Computed properties of Ti2FeCo9 (P4/mmm)

Ti2FeCo9 was modelled from Zr2FeNi9 (P4/mmm) by replacing Zr by Ti, then replacing Ni by Co.

PBEsol: plane-wave DFT (our DFT code), gave the structure
PET-OMat-S: machine-learned potential, relaxed for itself
optPBE-vdW: plane-wave DFT (VASP), at the PBEsol geometry

Computing times, on virtual CPUs of a shared AMD EPYC server
Method | k-points | One run
PBEsol (our DFT code) | 8×8×3 | 84 s on 1 CPU
optPBE-vdW (VASP) | 8×8×3 | not given
r2SCAN (our DFT code) | 8×8×3 | 74 s on 1 CPU
PET-OMat-S | n/a | under 1 s on 1 CPU
PBEsol+DMFT (w2dynamics) | 10×10×4 | not given
One run is the wall time to compute the 12-atom cell from scratch, at fixed geometry with those k-points, plus any analysis of its bands, orbitals and charges, which differs between methods. DMFT's k-points and times are for primitive cells, which can have fewer atoms, and one run covers its bands and all the iterations of its loop.

optPBE-vdW is a nonlocal van der Waals functional whose exchange was fitted to molecular dimers. The density of states is a broadened average over interpolated bands, and can be 20% or more from the value at the Fermi level itself. Bulk Ti2FeCo9 was computed with parallel spins. At its relaxed geometry under PBEsol, the lower of two antiparallel starts ends within 15 meV per magnetic atom, so the true order is left open.

{"space_group": "P4/mmm (No. 123)", "abc_angstrom": [3.52, 3.52, 10.621], "angles": [90, 90, 90], "sites": [["Fe", "1a", 0, 0, 0], ["Co", "1c", 0.5, 0.5, 0], ["Co", "2e", 0, 0.5, 0.5], ["Co", "2h", 0.5, 0.5, 0.3307], ["Co", "4i", 0, 0.5, 0.1597], ["Ti", "2g", 0, 0, 0.3345]]}

At 0 K, PBEsol finds no imaginary vibration at the zone centre.

Formation energy (eV/atom): PBEsol gives −0.169, PET-OMat-S gives −0.164
Spin moment per atom (μB): PBEsol gives 0.95, optPBE-vdW gives 0.57
Volume per atom (Å³): PBEsol gives 10.96, PET-OMat-S gives 11.36
Bulk modulus (GPa): PBEsol gives 119, PET-OMat-S gives 154
Density of states within 0.4 eV of E_F (states/eV per atom): PBEsol gives 1.29, optPBE-vdW gives 1.34
Shear modulus (GPa): PBEsol gives 101, PET-OMat-S gives 78
Debye temperature from elasticity (K): PBEsol gives 506, PET-OMat-S gives 451

It has no band gap in PBEsol, and the states at the Fermi level are mainly Co d. The hybrid HSE06 in our DFT code has no result, as its electronic state failed the program's own checks. Dynamical mean-field theory (PBEsol+DMFT in w2dynamics; U = 7.3 eV and J = 0.88 eV on Co d; U = 6.6 eV and J = 0.82 eV on Fe d; U = 3.7 eV and J = 0.57 eV on Ti d) describes the paramagnet at 600 K. Such results depend on U and J. The paramagnet is a metal whose quasiparticles are damped, so its mass enhancement is rough. It has a mass enhancement of 2.0 and unscreened d moments of up to 1.5 μB.